Relaxed structures: Sn

Biaxial strain was applied to pure Sn in the (110) plane. Positive strain is tensile. The atoms and the rest of the lattice relaxed, so that the only stress is the imposed one.

Sn (I4/mmm), unstable to distortion according to a learned potential, relaxed in LAK (VASP):
{"group": "I4/mmm", "cell": {"a": 3.65, "c": 4.476}, "sites": [["Sn", "2a", 0, 0, 0]]}

Sn (I4/mmm), -2.4% biaxial strain in the (110) plane, relaxed in r2SCAN (VASP):
{"group": "Fmmm", "cell": {"a": 4.273, "b": 4.872, "c": 5.182}, "sites": [["Sn", "4a", 0, 0, 0]]}

Sn (I4/mmm), -2.4% biaxial strain in the (110) plane, relaxed in PBEsol (ABINIT):
{"group": "Fmmm", "cell": {"a": 4.227, "b": 4.827, "c": 5.115}, "sites": [["Sn", "4a", 0, 0, 0]]}

Sn (I4/mmm), -2.4% biaxial strain in the (110) plane, relaxed in LDA (VASP):
{"group": "Fmmm", "cell": {"a": 4.184, "b": 4.791, "c": 5.089}, "sites": [["Sn", "4a", 0, 0, 0]]}

Sn (I4/mmm), -2.4% biaxial strain in the (110) plane, relaxed in LAK (VASP):
{"group": "Fmmm", "cell": {"a": 4.368, "b": 5.038, "c": 5.356}, "sites": [["Sn", "4a", 0, 0, 0]]}

Sn (I4/mmm), -1.2% biaxial strain in the (110) plane, relaxed in r2SCAN (VASP):
{"group": "Fmmm", "cell": {"a": 4.325, "b": 4.932, "c": 5.064}, "sites": [["Sn", "4a", 0, 0, 0]]}

Sn (I4/mmm), -1.2% biaxial strain in the (110) plane, relaxed in PBEsol (ABINIT):
{"group": "Fmmm", "cell": {"a": 4.279, "b": 4.886, "c": 5.008}, "sites": [["Sn", "4a", 0, 0, 0]]}

Sn (I4/mmm), -1.2% biaxial strain in the (110) plane, relaxed in LDA (VASP):
{"group": "Fmmm", "cell": {"a": 4.235, "b": 4.85, "c": 4.973}, "sites": [["Sn", "4a", 0, 0, 0]]}

Sn (I4/mmm), -1.2% biaxial strain in the (110) plane, relaxed in LAK (VASP):
{"group": "Fmmm", "cell": {"a": 4.422, "b": 5.1, "c": 5.254}, "sites": [["Sn", "4a", 0, 0, 0]]}

Sn (I4/mmm), +1.2% biaxial strain in the (110) plane, relaxed in r2SCAN (VASP):
{"group": "Fmmm", "cell": {"a": 4.43, "b": 4.916, "c": 5.051}, "sites": [["Sn", "4a", 0, 0, 0]]}

Sn (I4/mmm), +1.2% biaxial strain in the (110) plane, relaxed in PBEsol (ABINIT):
{"group": "Fmmm", "cell": {"a": 4.383, "b": 4.872, "c": 5.005}, "sites": [["Sn", "4a", 0, 0, 0]]}

Sn (I4/mmm), +1.2% biaxial strain in the (110) plane, relaxed in LDA (VASP):
{"group": "Fmmm", "cell": {"a": 4.338, "b": 4.834, "c": 4.967}, "sites": [["Sn", "4a", 0, 0, 0]]}

Sn (I4/mmm), +1.2% biaxial strain in the (110) plane, relaxed in LAK (VASP):
{"group": "Fmmm", "cell": {"a": 4.53, "b": 5.08, "c": 5.223}, "sites": [["Sn", "4a", 0, 0, 0]]}

Sn (I4/mmm), +2.4% biaxial strain in the (110) plane, relaxed in r2SCAN (VASP):
{"group": "Fmmm", "cell": {"a": 4.483, "b": 4.833, "c": 5.111}, "sites": [["Sn", "4a", 0, 0, 0]]}

Sn (I4/mmm), +2.4% biaxial strain in the (110) plane, relaxed in PBEsol (ABINIT):
{"group": "Fmmm", "cell": {"a": 4.435, "b": 4.786, "c": 5.064}, "sites": [["Sn", "4a", 0, 0, 0]]}

Sn (I4/mmm), +2.4% biaxial strain in the (110) plane, relaxed in LDA (VASP):
{"group": "Fmmm", "cell": {"a": 4.39, "b": 4.752, "c": 5.026}, "sites": [["Sn", "4a", 0, 0, 0]]}

Sn (I4/mmm), +2.4% biaxial strain in the (110) plane, relaxed in LAK (VASP):
{"group": "Fmmm", "cell": {"a": 4.583, "b": 4.995, "c": 5.285}, "sites": [["Sn", "4a", 0, 0, 0]]}

Sn (I4/mmm), +2.4% biaxial strain in the (110) plane, other dimensions held, relaxed in r2SCAN (VASP):
{"group": "Fmmm", "cell": {"a": 4.483, "b": 4.991, "c": 5.111}, "sites": [["Sn", "4a", 0, 0, 0]]}

Sn (I4/mmm), +2.4% biaxial strain in the (110) plane, other dimensions held, relaxed in PBEsol (ABINIT):
{"group": "Fmmm", "cell": {"a": 4.435, "b": 4.945, "c": 5.064}, "sites": [["Sn", "4a", 0, 0, 0]]}

Sn (I4/mmm), +2.4% biaxial strain in the (110) plane, other dimensions held, relaxed in LDA (VASP):
{"group": "Fmmm", "cell": {"a": 4.39, "b": 4.908, "c": 5.026}, "sites": [["Sn", "4a", 0, 0, 0]]}

Sn (I4/mmm), +2.4% biaxial strain in the (110) plane, other dimensions held, relaxed in LAK (VASP):
{"group": "Fmmm", "cell": {"a": 4.583, "b": 5.161, "c": 5.285}, "sites": [["Sn", "4a", 0, 0, 0]]}
